Relaxed structures from a DFT study of Y on Si's site in Si2ON2 (Cmc21)

They can include metastable forms and reference structures, such as a clean host or a free molecule. Learned potentials proposed many of the starting structures, and made any amorphous part.

A periodic cell (N64O32Si63Y, charge +2, atomic moments summing to 0.8 μB), relaxed in r2SCAN:
160
Lattice="-8.8846 0 9.712 8.8846 0 9.712 -8.8846 11.0019 0" pbc="T T T"
N -6.363 7.504 0.779
Si -1.543 4.664 2.442
Si -10.399 10.157 2.433
Si -7.218 10.234 2.367
Si -2.85 1.911 2.474
Si -6.025 7.43 2.469
O -8.817 9.888 2.514
O -4.445 7.092 2.683
N -1.919 0.659 3.187
N 1.93 0.735 3.204
N -2.475 3.418 3.197
N -6.955 6.182 3.198
N -6.4 8.941 3.214
Si -11.734 9.059 4.847
Si -1.572 0.812 4.869
Si 1.559 0.853 4.87
Si -5.999 3.622 4.857
Si -2.868 3.578 4.865
Si -7.316 6.35 4.869
Si -1.559 6.32 4.861
Si -6.032 9.097 4.871
Si -2.894 9.061 4.853
O -0.019 1.184 5.139
O -4.427 3.938 5.118
O -8.889 6.669 5.115
O -4.451 9.414 5.12
N -2.572 2.027 5.612
N -6.347 2.095 5.607
N 2.485 2.093 5.632
N -6.941 4.841 5.618
N -1.908 4.794 5.607
N -2.514 7.548 5.605
N -6.394 7.588 5.628
N -10.802 10.295 5.612
N -6.95 10.346 5.627
Si -2.887 1.911 7.286
Si 2.856 1.942 7.297
Si -6.067 2.036 7.279
Si -7.313 4.72 7.292
Si -1.548 4.654 7.276
Si 1.58 4.68 7.305
Si -11.742 7.386 7.269
Si -6.018 7.442 7.294
Si -2.888 7.379 7.274
Si -10.431 10.146 7.275
Si -1.599 10.117 7.255
Si -7.291 10.2 7.3
O 4.431 1.601 7.533
O -8.871 4.337 7.533
O -4.454 7.072 7.542
O 0.013 4.33 7.558
O -8.866 9.903 7.578
O -4.508 1.545 7.708
N -7.104 0.756 7.96
N -2.488 3.404 8.023
N -6.352 3.511 8.043
N -10.831 6.147 8.04
N -1.944 6.153 8.038
N -11.304 8.879 8.026
N -2.515 8.894 8.033
N -6.361 8.961 8.05
N -2.023 0.636 8.06
N 1.942 0.707 8.061
N 2.517 3.448 8.06
N -6.966 6.225 8.05
N 1.948 6.187 8.057
O -8.091 1.236 8.705
Si 6.913 0.72 9.652
Si -1.556 0.825 9.706
Si 1.578 0.841 9.728
Si -11.739 3.597 9.7
Si -2.87 3.624 9.688
Si 2.875 3.573 9.733
Si -5.996 3.656 9.743
Si -10.434 6.3 9.709
Si -1.546 6.3 9.706
Si 1.576 6.298 9.729
Si -7.312 6.368 9.727
Si -14.934 8.991 9.745
Si -11.676 8.993 9.682
Si -2.888 8.995 9.701
Si -6.01 9.099 9.726
O -13.279 9.345 9.803
Y -4.783 0.625 9.927
O -4.405 4.07 9.862
O -0.013 1.173 9.969
O 4.462 3.863 9.984
O -8.886 6.686 9.964
O 0.01 6.658 9.969
O -4.427 9.412 9.982
N -2.62 2.027 10.427
N 2.499 2.069 10.489
N 6.439 2.067 10.486
N -6.202 2.187 10.509
N -10.792 4.792 10.473
N -1.871 4.774 10.459
N 1.935 4.795 10.485
N -6.937 4.875 10.492
N -11.371 7.528 10.478
N -2.501 7.519 10.466
N -6.379 7.599 10.484
N -15.481 10.344 10.532
N -10.913 10.339 10.475
N -6.938 10.339 10.48
N -1.949 10.275 10.457
Si -1.55 4.655 12.143
Si -2.855 7.404 12.147
Si -2.871 1.917 12.168
Si 2.88 1.925 12.157
Si -6.069 2.001 12.161
Si -7.294 4.71 12.163
Si 1.575 4.667 12.161
Si -11.759 7.398 12.155
Si -6.008 7.446 12.157
Si -10.465 10.161 12.151
Si -7.308 10.182 12.152
O -4.451 1.456 12.29
O -8.891 9.848 12.348
O 4.461 1.581 12.367
O -8.86 4.343 12.41
O 0.008 4.304 12.426
O -4.431 7.13 12.41
N -1.916 0.688 12.888
N 1.949 0.689 12.918
N -2.534 3.431 12.878
N 2.529 3.442 12.904
N -6.351 3.491 12.944
N -10.819 6.168 12.902
N -6.942 6.218 12.915
N -1.931 6.159 12.888
N -11.4 8.926 12.889
N -2.435 8.913 12.892
N -6.381 8.954 12.913
Si -1.55 0.817 14.57
Si 1.595 0.833 14.592
Si -6.014 3.607 14.614
Si -2.871 3.585 14.567
Si -1.561 6.315 14.561
Si -7.31 6.351 14.587
Si -5.99 9.09 14.579
O 0.017 1.144 14.849
O -8.883 6.671 14.838
O -4.414 9.418 14.801
O -4.431 3.903 14.857
N -2.498 2.059 15.297
N -1.919 4.8 15.312
N -2.512 7.54 15.307
N -6.374 7.586 15.336
N -10.828 10.302 15.302
N -6.936 4.848 15.352
N -6.904 10.332 15.362
Si -2.904 1.943 16.948
Si -1.551 4.652 16.985
Si -6.009 7.416 17.002
Si -7.36 10.117 17.006
O -8.922 9.813 17.231
O -4.434 7.123 17.262
N -2.022 0.644 17.713
N -2.49 3.413 17.744
N -6.406 8.923 17.775

A periodic cell (N64O32Si63Y, charge -1), relaxed in r2SCAN:
160
Lattice="-8.8846 0 9.712 8.8846 0 9.712 -8.8846 11.0019 0" pbc="T T T"
N -6.306 7.472 0.734
Si -1.576 4.654 2.409
Si -6 7.399 2.421
Si -7.306 10.132 2.408
Si -3.019 1.933 2.45
O -4.425 7.089 2.703
O -8.91 9.916 2.713
N 1.99 0.674 3.134
N -2.029 0.702 3.164
N -2.533 3.438 3.164
N -6.934 6.163 3.18
N -6.403 8.888 3.202
Si -1.587 0.84 4.818
Si 1.576 0.808 4.802
Si -6 3.575 4.81
Si -2.866 3.598 4.844
Si -1.56 6.339 4.841
Si -11.762 9.088 4.849
Si -7.305 6.301 4.856
Si -6.015 9.05 4.857
O -0.003 1.122 5.024
O -4.436 3.942 5.081
O -8.875 6.642 5.106
O -4.444 9.393 5.117
N -6.313 2.049 5.511
N 2.472 2.048 5.601
N -2.458 2.1 5.599
N -6.948 4.782 5.608
N -1.938 4.835 5.598
N -6.375 7.536 5.613
N -2.488 7.576 5.608
N -10.855 10.342 5.602
N -6.944 10.305 5.591
Si -5.951 1.894 7.189
Si -2.807 1.946 7.272
Si 2.832 1.896 7.27
Si -7.317 4.616 7.287
Si -1.554 4.695 7.267
Si 1.579 4.663 7.269
Si -11.742 7.424 7.281
Si -6.018 7.39 7.283
Si -2.869 7.426 7.281
Si -10.467 10.178 7.272
Si -7.326 10.153 7.26
Si -1.578 10.196 7.315
O 4.408 1.587 7.49
O -4.376 1.669 7.49
O -8.901 4.302 7.532
O 0.009 4.379 7.504
O -4.439 7.089 7.529
O -8.898 9.826 7.494
N -6.856 0.621 7.717
N -1.924 0.685 8.04
N 1.919 0.654 8.033
N -2.403 3.428 8.04
N 2.447 3.393 8.03
N -6.946 6.141 8.027
N -10.819 6.182 8.04
N -1.938 6.193 8.036
N 1.973 6.151 8.028
N -11.385 8.936 8.036
N -6.408 8.906 8.02
N -2.505 8.935 8.039
N -6.402 3.362 8.058
Si -1.59 0.84 9.721
Si 1.56 0.814 9.707
Y -7.578 1.075 9.677
Si -5.855 3.634 9.711
Si -2.802 3.627 9.697
Si 2.795 3.583 9.702
Si 5.852 3.616 9.709
Si -10.474 6.304 9.718
Si -7.318 6.289 9.701
Si 1.577 6.314 9.694
Si -1.539 6.354 9.706
Si -14.927 9.03 9.699
Si -11.771 9.079 9.708
Si -6.043 9.057 9.691
Si -2.894 9.07 9.708
Si 7 0.922 9.786
O -4.323 4.177 9.786
O 4.317 4.123 9.888
O 0.021 6.745 9.907
O -13.343 9.373 9.922
O -4.471 9.374 9.937
O -0.011 1.161 9.972
O -8.893 6.587 9.965
O -9.441 1.62 10.299
N 5.866 2.053 10.445
N 1.801 4.774 10.445
N -6.402 7.544 10.436
N -6.963 10.3 10.447
N 2.514 2.049 10.459
N -2.526 2.095 10.479
N -10.883 4.789 10.46
N -6.899 4.803 10.459
N -1.839 4.831 10.471
N -11.372 7.572 10.469
N -2.493 7.57 10.465
N -15.888 10.135 10.487
N -10.857 10.333 10.471
N -2.024 10.338 10.47
N -5.965 2.202 10.551
Si -7.293 4.635 12.127
Si 1.538 4.671 12.136
Si -11.746 7.426 12.143
Si -6.014 7.39 12.102
Si -2.869 7.431 12.137
Si -7.331 10.141 12.122
Si -10.449 10.169 12.137
Si -1.596 10.206 12.133
Si -5.881 1.936 12.182
Si -2.832 1.929 12.175
Si 2.81 1.908 12.153
Si -1.56 4.693 12.158
O -8.882 4.33 12.347
O -8.893 9.758 12.347
O -4.439 7.067 12.353
O -0.012 4.348 12.484
O -4.351 1.557 12.611
O 4.34 1.575 12.586
N -6.361 8.907 12.837
N -1.853 0.697 12.892
N 1.854 0.667 12.862
N -6.368 3.428 12.93
N 2.485 3.444 12.857
N -2.502 3.46 12.899
N -10.805 6.182 12.88
N -6.945 6.162 12.871
N -1.937 6.202 12.901
N -11.393 8.945 12.901
N -2.51 8.941 12.888
Si -7.304 6.305 14.545
Si -6.015 9.029 14.513
Si -1.54 0.834 14.584
Si 1.576 0.793 14.565
Si -6.018 3.563 14.586
Si -2.873 3.585 14.576
Si -1.566 6.334 14.576
Si -11.752 9.091 14.578
O -8.872 6.656 14.805
O -4.455 9.391 14.799
O 0.021 1.174 14.872
O -4.444 3.885 14.854
N -7.027 10.209 15.199
N -2.483 2.076 15.323
N -6.945 4.805 15.316
N -1.95 4.827 15.333
N -6.35 7.521 15.286
N -2.482 7.584 15.322
N -10.821 10.331 15.339
Si -7.296 10.12 16.907
Si -2.907 1.931 16.984
Si -1.589 4.659 17.011
Si -5.996 7.391 16.969
O -4.423 7.071 17.214
O -8.885 9.894 17.274
N -6.399 8.878 17.714
N -2.013 0.694 17.782
N -2.565 3.442 17.759

A periodic cell (N32O16Si31Y, charge +3), relaxed in HSE06:
80
Lattice="8.8846 -5.5009 0 -8.8846 -5.5009 0 0 -5.5009 -9.712" pbc="T T T"
Si -2.841 -12.925 -9.677
Si -1.607 -10.171 -9.696
O -4.403 -12.505 -9.581
O 4.425 -12.541 -9.637
Si 7.203 -10.164 -9.607
Si 1.516 -10.052 -9.611
O -0.158 -15.191 -9.507
O -0.039 -9.744 -9.53
N -1.898 -11.692 -8.938
N 6.848 -11.682 -8.919
N 1.954 -11.585 -8.925
N -2.554 -8.945 -8.943
N 6.22 -8.943 -8.917
N 2.447 -8.788 -8.9
N -6.05 -10.256 -8.833
N -6.541 -11.388 -8.718
Si -1.523 -11.852 -7.259
Si 1.604 -11.881 -7.259
Si -2.839 -9.116 -7.252
Si -1.615 -6.338 -7.273
Si -5.985 -9.297 -7.189
Si 2.851 -9.062 -7.224
Si 5.971 -9.071 -7.229
O -0.02 -6.705 -7.201
O 0.041 -12.225 -7.05
Si 1.522 -6.327 -7.125
O -4.404 -9.525 -6.983
O 4.404 -9.395 -6.954
N -6.349 -7.694 -6.625
N -2.497 -13.058 -6.512
N -1.835 -10.313 -6.511
N 1.923 -10.34 -6.517
N 6.938 -10.324 -6.512
N -2.499 -7.596 -6.511
N 2.479 -7.56 -6.468
N 1.848 -4.843 -6.389
Si -6.017 -7.511 -4.904
Si -2.881 -7.451 -4.851
Si -1.509 -10.178 -4.83
Si 1.635 -10.204 -4.824
Si 2.928 -7.422 -4.822
Si 6.029 -7.396 -4.843
Si -1.614 -4.674 -4.837
Si 1.501 -4.682 -4.753
O -4.46 -7.208 -4.61
O 4.469 -7.018 -4.571
O -0.053 -4.403 -4.457
O 0.063 -9.815 -4.404
N 1.933 -11.778 -4.187
N -1.902 -11.68 -4.089
N -2.445 -8.938 -4.071
N 2.605 -8.949 -4.109
N 6.376 -8.915 -4.098
N -2.005 -6.185 -4.087
N 1.935 -6.207 -4.076
N -6.417 -8.976 -4.039
Si 1.542 -6.363 -2.471
Si -7.26 -6.333 -2.484
Si 3.014 -9.164 -2.441
Si -2.887 -9.091 -2.429
Si -1.635 -6.316 -2.435
Si 7.336 -6.331 -2.423
Si -2.792 -3.557 -2.424
Si 2.896 -3.6 -2.395
O 0.035 -11.982 -2.169
O -0.022 -6.737 -2.199
O -4.434 -9.398 -2.137
O 4.545 -9.326 -2.079
N 2.016 -10.341 -1.858
N -1.938 -10.306 -1.655
Y 0.205 -9.105 -1.733
N 2.382 -7.651 -1.674
N -1.92 -4.832 -1.665
N -6.462 -7.624 -1.641
N -2.392 -7.633 -1.631
N 6.483 -7.577 -1.649
N 2.167 -5.009 -1.505
Si 2.976 -6.676 -0.407
Si -2.854 -1.938 -0.006
Si 2.941 -1.864 -0.038

A periodic cell (N32O16Si31Y, charge +2, net moment 1 μB), relaxed in HSE06:
80
Lattice="8.8846 -5.5009 0 -8.8846 -5.5009 0 0 -5.5009 -9.712" pbc="T T T"
O -4.349 -12.784 -9.595
Si 2.896 -12.82 -9.605
Si 1.525 -10.158 -9.647
Si 2.857 -7.508 -9.62
O 4.478 -12.349 -9.496
O -0.071 -9.82 -9.505
Y -4.691 -10.425 -9.39
N 7.12 -11.714 -9.071
N -2.179 -14.491 -9.013
N -2.067 -11.654 -8.965
N -2.64 -8.946 -9.011
N 2.739 -14.323 -8.893
N 1.907 -11.633 -8.865
N 2.422 -8.95 -8.857
N -6.497 -11.641 -8.81
Si 6.083 -9.136 -7.358
Si -1.604 -11.842 -7.285
Si -2.859 -9.049 -7.268
Si -1.468 -6.326 -7.342
Si 1.703 -6.276 -7.283
Si 1.551 -11.789 -7.201
O 4.487 -9.415 -7.212
Si 2.882 -9.078 -7.201
Si -6.069 -8.99 -7.227
O 0.102 -6.621 -7.169
O -4.439 -9.484 -7.095
O -0.035 -12.125 -7.041
N -2.539 -13.111 -6.578
N 6.975 -10.352 -6.557
N -1.955 -10.318 -6.568
N -2.467 -7.54 -6.581
N -6.936 -10.265 -6.462
N 2.451 -13.023 -6.419
N 1.974 -10.312 -6.4
N 2.487 -7.585 -6.425
Si -1.63 -10.215 -4.884
Si 5.903 -7.489 -4.91
Si -2.893 -7.417 -4.898
Si -1.613 -4.688 -4.865
Si 1.514 -10.156 -4.756
Si -6.046 -7.367 -4.757
Si 2.78 -7.394 -4.764
Si 1.517 -4.614 -4.812
O -0.074 -9.908 -4.565
O -4.454 -7.064 -4.611
O -0.068 -4.287 -4.577
O 4.369 -7.142 -4.547
N -2.027 -11.753 -4.192
N -2.578 -8.962 -4.18
N 6.205 -9.021 -4.119
N -1.944 -6.21 -4.126
N -6.461 -8.868 -4.024
N 1.895 -6.117 -4.033
N 1.924 -11.629 -3.932
N 2.342 -8.879 -3.944
Si -2.922 -9.107 -2.51
Si 7.156 -6.441 -2.534
Si -1.609 -6.334 -2.46
Si 1.53 -6.228 -2.365
Si -3.084 -3.639 -2.447
Si 2.825 -3.53 -2.374
Si 2.599 -8.973 -2.273
Si -7.533 -6.439 -2.345
O -4.482 -9.32 -2.165
O 8.697 -6.848 -2.199
O -0.048 -6.484 -2.108
O -4.721 -4.033 -1.932
N -2.038 -10.41 -1.797
N -2.409 -7.655 -1.729
N 6.199 -7.629 -1.735
N -2.184 -4.881 -1.653
N 1.33 -10.244 -1.569
N -6.468 -7.526 -1.574
N 2.418 -7.47 -1.566
N 1.933 -4.756 -1.593
O 0.374 -9.827 -0.737
Si 7.452 -4.758 -0.227
Si -2.73 -7.541 -0.066
Si -1.609 -4.664 -0.039
Si -2.9 -1.85 -0.047

A periodic cell (N32O16Si31Y, charge +1, net moment 2 μB), relaxed in HSE06:
80
Lattice="8.8846 -5.5009 0 -8.8846 -5.5009 0 0 -5.5009 -9.712" pbc="T T T"
Si 2.844 -12.862 -9.694
O 4.423 -12.397 -9.663
Y -4.943 -10.402 -9.689
Si 1.496 -10.201 -9.698
Si 2.774 -7.546 -9.67
O -4.455 -12.686 -9.558
O -0.084 -9.823 -9.474
O -0.056 -15.308 -9.35
N 6.924 -11.722 -8.964
N -2.706 -8.977 -9.004
N -2.48 -14.454 -8.935
N 2.725 -14.318 -8.903
N -6.709 -11.688 -8.925
N -2.068 -11.666 -8.95
N 1.862 -11.684 -8.931
N 2.438 -9.014 -8.914
Si 1.593 -6.273 -7.356
Si -1.617 -11.835 -7.275
Si 1.529 -11.824 -7.255
Si -2.919 -9.08 -7.256
Si 5.986 -9.095 -7.262
Si -6.072 -9.02 -7.254
Si -1.558 -6.335 -7.295
Si 2.825 -9.08 -7.239
O -0.051 -12.149 -7.053
O 4.412 -9.401 -7.063
O 0.013 -6.646 -7.12
O -4.479 -9.495 -7.019
N -2.54 -13.075 -6.524
N 2.448 -13.041 -6.468
N -6.978 -10.286 -6.522
N -1.959 -10.313 -6.539
N 1.916 -10.327 -6.485
N 6.907 -10.341 -6.527
N -2.512 -7.574 -6.542
N 2.462 -7.555 -6.522
Si -1.579 -10.175 -4.86
Si -2.897 -7.434 -4.864
Si 2.832 -7.379 -4.873
Si 5.971 -7.412 -4.853
Si -1.608 -4.682 -4.862
Si 1.52 -4.659 -4.864
Si 1.559 -10.172 -4.82
Si -6.044 -7.421 -4.814
O -0.015 -9.857 -4.579
O -4.463 -7.122 -4.6
O 4.409 -7.072 -4.593
O -0.052 -4.337 -4.59
N -1.952 -11.691 -4.108
N -6.441 -8.93 -4.084
N -2.518 -8.944 -4.112
N 2.484 -8.899 -4.108
N 6.325 -8.943 -4.112
N -1.99 -6.186 -4.106
N 1.897 -6.162 -4.097
N 1.951 -11.669 -4.038
Si 2.823 -8.969 -2.456
Si -2.914 -9.107 -2.449
Si -7.313 -6.357 -2.372
Si -1.624 -6.348 -2.445
Si 1.508 -6.306 -2.434
Si 7.309 -6.309 -2.436
Si 2.826 -3.613 -2.426
Si -2.862 -3.55 -2.444
O -4.482 -9.419 -2.201
O -0.061 -6.606 -2.175
O -0.003 -12.038 -2.13
O 4.42 -9.301 -2.064
N 2.25 -10.411 -1.702
N -2.007 -10.336 -1.665
N -2.511 -7.605 -1.686
N 6.443 -7.587 -1.679
N 2.404 -7.544 -1.66
N -2.08 -4.863 -1.653
N 1.889 -4.825 -1.652
N -6.444 -7.632 -1.639
Si -2.847 -7.495 -0.021
Si -1.631 -4.671 -0.004
Si 7.272 -4.716 0
Si -2.93 -1.879 -0.041

A periodic cell (N32O16Si31Y, charge -1), relaxed in HSE06:
80
Lattice="8.8846 -5.5009 0 -8.8846 -5.5009 0 0 -5.5009 -9.712" pbc="T T T"
Si -3.044 -12.88 -9.704
O 4.559 -12.377 -9.661
Si -1.566 -10.194 -9.685
O -4.585 -12.415 -9.566
Si 7.036 -10.047 -9.619
O 0.021 -9.933 -9.437
O -0.528 -14.812 -9.163
N 1.985 -11.748 -8.971
N 2.573 -9.029 -8.983
N 5.895 -8.936 -8.95
N 1.74 -6.4 -8.955
N -2.019 -11.695 -8.942
N 6.965 -11.639 -8.926
N -5.952 -8.852 -8.899
N -2.474 -8.912 -8.933
Si -1.552 -11.852 -7.291
Si 1.593 -11.9 -7.301
Si -5.852 -9.097 -7.267
Si 2.828 -9.119 -7.282
Si 1.553 -6.371 -7.308
Si -1.569 -6.274 -7.255
Si -2.797 -9.076 -7.241
Si 5.879 -9.05 -7.236
O 0.012 -12.239 -7.1
O -0.02 -6.563 -6.898
O -4.32 -9.454 -6.835
O 4.36 -9.412 -6.821
N 1.893 -10.367 -6.561
N -6.865 -10.35 -6.587
N 2.546 -13.11 -6.535
N -2.514 -13.05 -6.518
N -1.828 -10.314 -6.526
N 6.864 -10.283 -6.521
N 2.466 -7.606 -6.543
N -2.471 -7.548 -6.513
Si 1.609 -10.224 -4.867
Si -6.004 -7.496 -4.879
Si 2.904 -7.456 -4.9
Si -1.563 -4.659 -4.87
Si 1.599 -4.736 -4.914
Si -1.508 -10.154 -4.84
Si -2.861 -7.413 -4.845
Si 6.046 -7.389 -4.837
O 0.026 -4.403 -4.686
O 0.056 -9.835 -4.562
O -4.44 -7.147 -4.587
O 4.467 -7.082 -4.62
N 1.888 -11.797 -4.212
N 2.604 -8.98 -4.189
N -1.926 -11.645 -4.072
N -6.378 -9.008 -4.131
N -2.439 -8.91 -4.087
N 6.482 -8.884 -4.088
N 1.955 -6.241 -4.119
N -1.973 -6.149 -4.082
Si 2.978 -9.129 -2.519
Si -7.26 -6.382 -2.519
Si 2.847 -3.653 -2.454
Si -2.891 -9.067 -2.432
Si 1.573 -6.416 -2.443
Si -1.583 -6.346 -2.413
Si 7.349 -6.273 -2.393
Si -2.758 -3.55 -2.421
O 0.039 -12.032 -2.165
O -4.454 -9.436 -2.243
O 4.556 -9.312 -2.218
O -0.013 -6.729 -2.217
N 2.127 -10.418 -1.964
N -6.457 -7.675 -1.708
N 2.478 -7.673 -1.661
N -2.555 -7.557 -1.652
N 1.947 -4.908 -1.684
N -1.895 -4.826 -1.654
N -2 -10.297 -1.621
N 6.534 -7.577 -1.644
Y 1.303 -9.936 -0.069
Si 3.029 -7.407 -0.011
Si 1.602 -4.745 -0.002
Si 2.765 -1.96 -0.019
Si -2.792 -1.89 0.001

A periodic cell (N32O16Si31Y, net moment 1 μB), relaxed in HSE06:
80
Lattice="8.8846 -5.5009 0 -8.8846 -5.5009 0 0 -5.5009 -9.712" pbc="T T T"
Si -3.029 -12.865 -9.68
Si -1.565 -10.196 -9.675
O -4.584 -12.398 -9.521
Si 7.012 -10.114 -9.537
O 0.019 -9.921 -9.433
N 1.99 -11.731 -8.985
N 2.51 -8.968 -8.991
N 1.806 -6.247 -9.02
O -0.493 -15.153 -8.9
N -2.003 -11.696 -8.926
N 6.807 -11.682 -8.885
N -6.167 -8.894 -8.939
N -2.485 -8.94 -8.924
N 5.953 -8.907 -8.927
Si 1.593 -11.886 -7.312
Si -1.552 -11.847 -7.268
Si -5.928 -9.098 -7.31
Si 2.817 -9.091 -7.292
Si -1.62 -6.298 -7.253
Si 1.532 -6.315 -7.292
Si -2.826 -9.093 -7.234
Si 5.897 -9.045 -7.208
O 0.015 -12.22 -7.105
O -0.036 -6.623 -7.064
O -4.377 -9.449 -6.934
O 4.353 -9.381 -6.86
N 2.546 -13.101 -6.557
N -6.886 -10.344 -6.565
N 1.887 -10.346 -6.581
N 2.469 -7.563 -6.574
N -2.493 -13.052 -6.491
N -1.862 -10.322 -6.495
N 6.841 -10.311 -6.491
N -2.472 -7.581 -6.481
Si 1.614 -10.218 -4.888
Si -6.002 -7.499 -4.898
Si 2.926 -7.443 -4.917
Si -1.564 -4.669 -4.856
Si 1.601 -4.741 -4.894
Si -1.503 -10.141 -4.819
Si -2.866 -7.422 -4.821
Si 6.074 -7.373 -4.811
O 0.028 -4.43 -4.672
O 0.068 -9.806 -4.558
O -4.446 -7.148 -4.577
O 4.486 -7.065 -4.621
N 1.871 -11.802 -4.236
N 2.64 -8.985 -4.221
N -6.36 -9.014 -4.138
N 6.52 -8.87 -4.08
N 1.952 -6.258 -4.119
N -1.974 -6.156 -4.066
N -1.884 -11.635 -4.029
N -2.44 -8.912 -4.047
Si 3.065 -9.14 -2.562
Si -7.187 -6.366 -2.536
Si 1.55 -6.438 -2.454
Si 2.863 -3.687 -2.467
Si -2.883 -9.066 -2.392
Si -1.596 -6.346 -2.401
Si 7.409 -6.237 -2.352
Si -2.68 -3.518 -2.415
O -4.443 -9.468 -2.204
O 4.625 -9.167 -2.21
O -0.03 -6.78 -2.188
O 0.12 -11.85 -2.08
N 2.36 -10.488 -1.954
N -6.457 -7.702 -1.727
N 2.389 -7.746 -1.667
N 1.941 -4.93 -1.698
N -1.932 -10.252 -1.563
N 6.643 -7.569 -1.615
N -2.577 -7.543 -1.63
N -1.877 -4.826 -1.646
Y 1.098 -9.632 -0.445
Si 2.81 -1.964 -0.077
Si 2.975 -7.444 -0.024
O 4.512 -6.996 -0.033
Si 1.587 -4.737 -0.019
Si -2.824 -1.945 -0.008

A periodic cell (N32O16Si31Y, net moment 1 μB), relaxed in HSE06:
80
Lattice="8.8846 -5.5009 0 -8.8846 -5.5009 0 0 -5.5009 -9.712" pbc="T T T"
Si -3.053 -12.867 -9.693
O 4.555 -12.443 -9.693
Si -1.551 -10.198 -9.67
Si -2.778 -7.399 -9.703
O -4.599 -12.399 -9.589
Si 6.994 -10.035 -9.584
O 0.035 -9.938 -9.427
O -0.553 -14.832 -9.102
N 1.99 -11.761 -8.987
N 2.571 -9.03 -8.989
N 1.735 -6.38 -8.974
N -2.025 -11.691 -8.93
N 6.929 -11.628 -8.91
N -6.026 -8.889 -8.928
N -2.453 -8.913 -8.927
N 5.867 -8.915 -8.931
Si -1.559 -11.851 -7.279
Si 1.584 -11.916 -7.319
Si -5.87 -9.121 -7.291
Si 2.828 -9.125 -7.289
Si 1.535 -6.371 -7.319
Si -2.798 -9.077 -7.241
Si 5.868 -9.041 -7.217
Si -1.589 -6.273 -7.245
O 0.006 -12.239 -7.1
O -4.331 -9.459 -6.883
O -0.035 -6.569 -6.92
O 4.349 -9.409 -6.801
N 2.543 -13.125 -6.559
N -6.87 -10.363 -6.589
N 1.892 -10.38 -6.579
N 2.45 -7.613 -6.553
N -2.522 -13.042 -6.499
N -1.837 -10.314 -6.512
N 6.853 -10.28 -6.51
N -2.481 -7.552 -6.503
Si 1.591 -10.236 -4.904
Si -5.996 -7.511 -4.908
Si 2.893 -7.451 -4.917
Si -1.562 -4.659 -4.867
Si 1.594 -4.739 -4.922
Si -1.517 -10.143 -4.833
Si -2.865 -7.406 -4.838
Si 6.048 -7.385 -4.82
O 0.027 -4.404 -4.68
O -4.449 -7.137 -4.586
O 4.457 -7.117 -4.593
O 0.056 -9.834 -4.549
N 1.865 -11.814 -4.239
N 2.586 -8.995 -4.186
N -6.379 -9.009 -4.138
N -2.442 -8.901 -4.074
N 6.502 -8.875 -4.076
N 1.95 -6.246 -4.126
N -1.976 -6.145 -4.074
N -1.922 -11.635 -4.05
Si 3.083 -9.059 -2.562
Si -7.252 -6.458 -2.567
Si 1.561 -6.417 -2.457
Si 2.857 -3.674 -2.468
Si -2.894 -9.045 -2.419
Si -1.579 -6.346 -2.408
Si 7.348 -6.224 -2.372
Si -2.685 -3.538 -2.408
O -4.454 -9.427 -2.234
O 4.612 -9.297 -2.187
O -0.012 -6.753 -2.213
O 0.082 -11.815 -2.117
N 2.311 -10.481 -1.997
N -6.467 -7.683 -1.709
N 2.468 -7.696 -1.683
N 1.947 -4.915 -1.693
N -2.012 -10.268 -1.592
N 6.608 -7.568 -1.628
N -2.561 -7.541 -1.64
N -1.861 -4.825 -1.644
Y 1.228 -9.942 -0.111
Si 3.017 -7.433 -0.015
Si 1.607 -4.754 -0.006
Si 2.761 -1.963 -0.004

A periodic cell (N32O16Si31Y, charge +1), relaxed in HSE06:
80
Lattice="8.8846 -5.5009 0 -8.8846 -5.5009 0 0 -5.5009 -9.712" pbc="T T T"
O -4.337 -12.814 -9.593
Si 2.885 -12.813 -9.612
Si 1.51 -10.153 -9.644
Si 2.867 -7.514 -9.615
O 4.469 -12.333 -9.524
Y -4.752 -10.419 -9.472
O -0.09 -9.816 -9.518
N 7.128 -11.703 -9.082
N -2.145 -14.496 -9.022
N -2.063 -11.654 -8.977
N -2.67 -8.939 -9.023
N 2.755 -14.305 -8.878
N 1.898 -11.627 -8.861
N 2.409 -8.95 -8.851
N -6.463 -11.651 -8.785
Si 6.098 -9.14 -7.384
Si -1.465 -6.328 -7.364
Si -1.607 -11.841 -7.298
Si -2.873 -9.05 -7.28
Si 1.71 -6.284 -7.276
Si 1.553 -11.786 -7.194
O 4.494 -9.409 -7.228
Si 2.885 -9.076 -7.198
Si -6.066 -8.993 -7.218
O 0.107 -6.624 -7.163
O -4.445 -9.477 -7.068
O -0.036 -12.114 -7.04
N -2.536 -13.114 -6.588
N 6.977 -10.357 -6.564
N -1.965 -10.32 -6.581
N -2.468 -7.541 -6.591
N -6.94 -10.269 -6.456
N 2.442 -13.026 -6.409
N 1.988 -10.313 -6.394
N 2.49 -7.59 -6.407
Si -1.628 -10.218 -4.895
Si 5.91 -7.487 -4.918
Si -2.896 -7.426 -4.906
Si -1.623 -4.69 -4.872
Si 1.516 -4.615 -4.805
Si 1.521 -10.154 -4.745
Si -6.057 -7.361 -4.745
Si 2.785 -7.405 -4.744
O -0.073 -9.897 -4.609
O -4.456 -7.073 -4.617
O 4.378 -7.128 -4.552
O -0.075 -4.297 -4.577
N -2.008 -11.759 -4.202
N -2.582 -8.969 -4.185
N 6.192 -9.023 -4.128
N -1.953 -6.213 -4.133
N -6.462 -8.87 -4.02
N 1.897 -6.116 -4.026
N 1.932 -11.623 -3.92
N 2.341 -8.877 -3.937
Si -2.907 -9.126 -2.505
Si 7.191 -6.44 -2.535
Si -1.628 -6.328 -2.464
Si -3.119 -3.624 -2.454
Si 1.524 -6.23 -2.358
Si 2.824 -3.519 -2.366
Si -7.518 -6.361 -2.297
O -4.478 -9.326 -2.173
Si 2.491 -9.023 -2.239
O -0.163 -1.377 -2.205
O -0.064 -6.45 -2.115
O 4.142 -9.499 -1.954
N -2.003 -10.411 -1.807
N -2.411 -7.658 -1.736
N 6.203 -7.619 -1.746
N -2.217 -4.879 -1.659
N 1.341 -10.242 -1.593
N -6.457 -7.521 -1.566
N 2.378 -7.482 -1.555
N 1.936 -4.757 -1.587
O 0.382 -9.94 -0.519
Si -1.282 -10.239 -0.258
Si -2.717 -7.559 -0.068
Si 5.988 -7.321 -0.058
Si -1.634 -4.657 -0.047
